Hf3ZrSSe7 (Cm)

The starting structure is that of HfSe2 (P-3m1), with 1/8 of the Se replaced by S and 1/4 of the Hf replaced by Zr in one ordered arrangement.

VASP relaxed the cell in PBE+D3(BJ), with PBE PAW potentials (S, Se, Zr_sv, Hf_pv), a 450 eV cutoff, Gaussian smearing of 0.02 eV. That geometry also served for the hybrid HSE06@PBE (GPAW). A copy was also relaxed with the machine-learned potential PET-MAD-S 1.6+D3(BJ).

Computing times, on virtual CPUs of a shared server
Method | k-points | One run
PBE+D3(BJ) (VASP) | 4×4×4 | not given
HSE06@PBE (GPAW) | 3×3×3 | 5.6 min on 4 CPUs
PET-MAD-S 1.6+D3(BJ) | n/a | under 1 s on 1 CPU
One run is the wall time to compute the 12-atom cell from scratch, at fixed geometry with those k-points, plus any analysis of its bands, orbitals and charges, which differs between methods.

The formation energy's elemental references include the S8 molecule.

Band gap (eV): PBE+D3(BJ) gives 0.24, HSE06@PBE gives 0.99
Formation energy (eV/atom): PBE+D3(BJ) gives −1.381, PET-MAD-S 1.6+D3(BJ) gives −1.598
Volume per atom (Å³): PBE+D3(BJ) gives 23.96, PET-MAD-S 1.6+D3(BJ) gives 24.92
Bulk modulus (GPa): PET-MAD-S 1.6+D3(BJ) gives 32

The PBE+D3(BJ) gap is so narrow that the bands may be crossed or inverted.

At 0 K, PET-MAD-S 1.6+D3(BJ) finds no imaginary vibration at the zone centre.

Monoclinic, Cm (No. 8), with a = 12.088 Å, b = 7.411 Å, c = 8.816 Å, β = 133.3°
S 2a (0.7834, 0, 0.333)
Se 2a (0.2033, 0, 0.666), 4b (0.0492, 0.252, 0.832), 2a (0.7019, 0, 0.665), 4b (0.4525, 0.249, 0.168), 2a (0.3015, 0, 0.336)
Zr 2a (0.0007, 0, 0.000)
Hf 2a (0.5026, 0, 0.003), 4b (0.2515, 0.252, 0.499)

Hf has 1 S at 2.54 and 5 Se at 2.66 to 2.68 Å; Zr has 6 Se at 2.67 to 2.69 Å.